Relaxed structures: RuSi

A uniaxial stress strained RuSi along [001]. Positive strain is tensile. The atoms and the rest of the lattice relaxed, so that the only stress is the imposed one.

RuSi (P213), relaxed in rVV10 (our DFT code):
{"group": "P2_13", "cell": {"a": 4.764}, "sites": [["Ru", "4a", 0.1205, 0.1205, 0.1205], ["Si", "4a", 0.0876, 0.5876, 0.9124]]}

RuSi (P213), -3% uniaxial strain along [001], relaxed in HSE06 (our DFT code):
{"group": "P2_12_12_1", "cell": {"a": 4.543, "b": 4.728, "c": 4.739}, "sites": [["Ru", "4a", 0.1309, 0.8746, 0.3682], ["Si", "4a", 0.1575, 0.6628, 0.8341]]}

RuSi (P213), -3% uniaxial strain along [001], relaxed in PBEsol (VASP):
{"group": "P2_12_12_1", "cell": {"a": 4.549, "b": 4.74, "c": 4.745}, "sites": [["Ru", "4a", 0.1332, 0.8717, 0.3656], ["Si", "4a", 0.1566, 0.6629, 0.8359]]}

RuSi (P213), -3% uniaxial strain along [001], relaxed in r2SCAN (our DFT code):
{"group": "P2_12_12_1", "cell": {"a": 4.564, "b": 4.751, "c": 4.761}, "sites": [["Ru", "4a", 0.1316, 0.8737, 0.3674], ["Si", "4a", 0.1571, 0.6634, 0.8345]]}

RuSi (P213), -3% uniaxial strain along [001], relaxed in rVV10 (our DFT code):
{"group": "P2_12_12_1", "cell": {"a": 4.621, "b": 4.813, "c": 4.824}, "sites": [["Ru", "4a", 0.1315, 0.8739, 0.3673], ["Si", "4a", 0.1568, 0.6633, 0.8342]]}

RuSi (P213), -3% uniaxial strain along [001], relaxed in HISS (our DFT code):
{"group": "P2_12_12_1", "cell": {"a": 4.522, "b": 4.704, "c": 4.712}, "sites": [["Ru", "4a", 0.1312, 0.8741, 0.368], ["Si", "4a", 0.1575, 0.6622, 0.835]]}

RuSi (P213), -1.5% uniaxial strain along [001], relaxed in HSE06 (our DFT code):
{"group": "P2_12_12_1", "cell": {"a": 4.613, "b": 4.707, "c": 4.709}, "sites": [["Ru", "4a", 0.1297, 0.8729, 0.3696], ["Si", "4a", 0.1598, 0.6628, 0.8356]]}

RuSi (P213), -1.5% uniaxial strain along [001], relaxed in PBEsol (VASP):
{"group": "P2_12_12_1", "cell": {"a": 4.62, "b": 4.714, "c": 4.717}, "sites": [["Ru", "4a", 0.1323, 0.8703, 0.367], ["Si", "4a", 0.1589, 0.6621, 0.8367]]}

RuSi (P213), -1.5% uniaxial strain along [001], relaxed in r2SCAN (our DFT code):
{"group": "P2_12_12_1", "cell": {"a": 4.634, "b": 4.727, "c": 4.733}, "sites": [["Ru", "4a", 0.1305, 0.8722, 0.3689], ["Si", "4a", 0.1596, 0.6627, 0.8357]]}

RuSi (P213), -1.5% uniaxial strain along [001], relaxed in rVV10 (our DFT code):
{"group": "P2_12_12_1", "cell": {"a": 4.693, "b": 4.789, "c": 4.792}, "sites": [["Ru", "4a", 0.1305, 0.8722, 0.3687], ["Si", "4a", 0.1593, 0.6629, 0.8356]]}

RuSi (P213), -1.5% uniaxial strain along [001], relaxed in HISS (our DFT code):
{"group": "P2_12_12_1", "cell": {"a": 4.592, "b": 4.683, "c": 4.685}, "sites": [["Ru", "4a", 0.13, 0.8725, 0.3694], ["Si", "4a", 0.1595, 0.6621, 0.8363]]}

RuSi (P213), +1.5% uniaxial strain along [001], relaxed in HSE06 (our DFT code):
{"group": "P2_12_12_1", "cell": {"a": 4.66, "b": 4.662, "c": 4.754}, "sites": [["Ru", "4a", 0.1303, 0.8732, 0.3723], ["Si", "4a", 0.1622, 0.6602, 0.8345]]}

RuSi (P213), +1.5% uniaxial strain along [001], relaxed in PBEsol (VASP):
{"group": "P2_12_12_1", "cell": {"a": 4.665, "b": 4.667, "c": 4.76}, "sites": [["Ru", "4a", 0.1329, 0.8706, 0.3695], ["Si", "4a", 0.161, 0.6595, 0.8353]]}

RuSi (P213), +1.5% uniaxial strain along [001], relaxed in r2SCAN (our DFT code):
{"group": "P2_12_12_1", "cell": {"a": 4.68, "b": 4.682, "c": 4.775}, "sites": [["Ru", "4a", 0.131, 0.8725, 0.3715], ["Si", "4a", 0.1618, 0.6602, 0.8343]]}

RuSi (P213), +1.5% uniaxial strain along [001], relaxed in rVV10 (our DFT code):
{"group": "P2_12_12_1", "cell": {"a": 4.738, "b": 4.74, "c": 4.836}, "sites": [["Ru", "4a", 0.1312, 0.8726, 0.3713], ["Si", "4a", 0.1618, 0.66, 0.8341]]}

RuSi (P213), +1.5% uniaxial strain along [001], relaxed in HISS (our DFT code):
{"group": "P2_12_12_1", "cell": {"a": 4.637, "b": 4.639, "c": 4.732}, "sites": [["Ru", "4a", 0.1306, 0.8728, 0.3719], ["Si", "4a", 0.1618, 0.6599, 0.8352]]}

RuSi (P213), +3% uniaxial strain along [001], relaxed in HSE06 (our DFT code):
{"group": "P2_12_12_1", "cell": {"a": 4.635, "b": 4.642, "c": 4.824}, "sites": [["Ru", "4a", 0.1319, 0.8752, 0.3731], ["Si", "4a", 0.1619, 0.6577, 0.8313]]}

RuSi (P213), +3% uniaxial strain along [001], relaxed in PBEsol (VASP):
{"group": "P2_12_12_1", "cell": {"a": 4.64, "b": 4.647, "c": 4.831}, "sites": [["Ru", "4a", 0.1344, 0.8726, 0.3702], ["Si", "4a", 0.1604, 0.6572, 0.832]]}

RuSi (P213), +3% uniaxial strain along [001], relaxed in r2SCAN (our DFT code):
{"group": "P2_12_12_1", "cell": {"a": 4.656, "b": 4.661, "c": 4.846}, "sites": [["Ru", "4a", 0.1325, 0.8746, 0.3723], ["Si", "4a", 0.1612, 0.6577, 0.8307]]}

RuSi (P213), +3% uniaxial strain along [001], relaxed in rVV10 (our DFT code):
{"group": "P2_12_12_1", "cell": {"a": 4.711, "b": 4.72, "c": 4.907}, "sites": [["Ru", "4a", 0.1328, 0.8748, 0.3721], ["Si", "4a", 0.1611, 0.6572, 0.8304]]}

RuSi (P213), +3% uniaxial strain along [001], relaxed in HISS (our DFT code):
{"group": "P2_12_12_1", "cell": {"a": 4.613, "b": 4.62, "c": 4.802}, "sites": [["Ru", "4a", 0.1321, 0.8747, 0.3727], ["Si", "4a", 0.1616, 0.6574, 0.8322]]}

RuSi (P213), +3% uniaxial strain along [001], other dimensions held, relaxed in HSE06 (our DFT code):
{"group": "P2_12_12_1", "cell": {"a": 4.684, "b": 4.684, "c": 4.824}, "sites": [["Ru", "4a", 0.1259, 0.1207, 0.1246], ["Si", "4a", 0.0905, 0.587, 0.9181]]}

RuSi (P213), +3% uniaxial strain along [001], other dimensions held, relaxed in PBEsol (VASP):
{"group": "P2_12_12_1", "cell": {"a": 4.69, "b": 4.69, "c": 4.831}, "sites": [["Ru", "4a", 0.1235, 0.1183, 0.122], ["Si", "4a", 0.0911, 0.5883, 0.9174]]}

RuSi (P213), +3% uniaxial strain along [001], other dimensions held, relaxed in r2SCAN (our DFT code):
{"group": "P2_12_12_1", "cell": {"a": 4.705, "b": 4.705, "c": 4.846}, "sites": [["Ru", "4a", 0.1255, 0.1203, 0.1241], ["Si", "4a", 0.0904, 0.5874, 0.9186]]}

RuSi (P213), +3% uniaxial strain along [001], other dimensions held, relaxed in rVV10 (our DFT code):
{"group": "P2_12_12_1", "cell": {"a": 4.764, "b": 4.764, "c": 4.907}, "sites": [["Ru", "4a", 0.1257, 0.1201, 0.124], ["Si", "4a", 0.0907, 0.5874, 0.9188]]}

RuSi (P213), +3% uniaxial strain along [001], other dimensions held, relaxed in HISS (our DFT code):
{"group": "P2_12_12_1", "cell": {"a": 4.662, "b": 4.662, "c": 4.802}, "sites": [["Ru", "4a", 0.1253, 0.1202, 0.124], ["Si", "4a", 0.0909, 0.5873, 0.9172]]}
